Crystal record: CsRbCa2As2 (P4mm)

This crystal was modelled from CsRbCa2P2 (P4mm) by replacing P by As.

How was it computed?
We optimised the atoms and lattice with plane-wave r2SCAN in VASP, keeping the symmetry. For comparison we relaxed it with the hybrid HSE06 (VASP).

Computing times, on virtual CPUs of a shared Intel Xeon server
Method | k-points | One run
r2SCAN (VASP) | 5×5×3 | not given
mBJ+SOC (VASP) | 5×5×3 | not given
TASK (GPAW) | 5×5×3 | 2.3 min on 2 CPUs
PBE0 (VASP) | 3×3×2 | not given
HSE06 (VASP) | 3×3×2 | not given
One run is the wall time to compute the 6-atom cell from scratch, at fixed geometry with those k-points, plus any analysis of its bands, orbitals and charges, which differs between methods. Semilocal runs correct the energies, forces and stresses of PBE0 (VASP) and HSE06 (VASP) for a coarse k-mesh, and a single run's time leaves them out.

A mobility here is the drift mobility that phonons alone allow, with no impurities, defects or alloy disorder; a Hall mobility can be 0.6 to 2 times that. It is from the Boltzmann equation at the r2SCAN geometry, with bands fitted to a separate HSE06 run and spin–orbit coupling added. The phonons and couplings are PBEsol's, as the program for them takes no meta-GGA. The phonons are adjusted to match the speeds of sound and zone-centre vibrations of r2SCAN (VASP), and PBEsol's permittivity is lowered by a rule tuned to measured ones. In tests with r2SCAN the mobility was 0.7 to 1.2 times the highest measured one for the purest crystals (Si, Ge, GaAs and InP). Across 33 crystals this ratio was typically 1.3, as it was with PBEsol, and between 0.8 and 5 in four cases out of five. A change of under about 10% can be numerical. The HSE06 k-mesh is coarse, which can put its gap about 0.05 eV off.

Where are the atoms?
The crystal is tetragonal, P4mm (No. 99), with a = 5.173 Å, c = 8.135 Å. Its sites are As 1a (0, 0, 0.444), 1b (1/2, 1/2, 0.805); Ca 2c (0, 1/2, 0.624); Rb 1b (1/2, 1/2, 0.253); Cs 1a (0, 0, 0.998).

What does the calculation predict?
Property | r2SCAN | HSE06
Band gap (eV) | 1.76 | 1.97
Formation energy (eV/atom) | −1.051 | −0.952
Volume per atom (Å³) | 36.28 | 36.39
Electron mobility at 300 K (mean over directions), in cm²/(V s) | 130 | n/a

In r2SCAN the gap is indirect; the valence edge is mainly As p. TASK in the program GPAW disagrees on the band gap, giving 3.20 eV. PBE0 typically makes a semiconductor's gap 0.5 eV too wide. The hybrid PBE0 in the program VASP disagrees on the band gap, giving 2.60 eV.

What is known of its stability?
At 0 K, r2SCAN finds no imaginary vibration at the zone centre.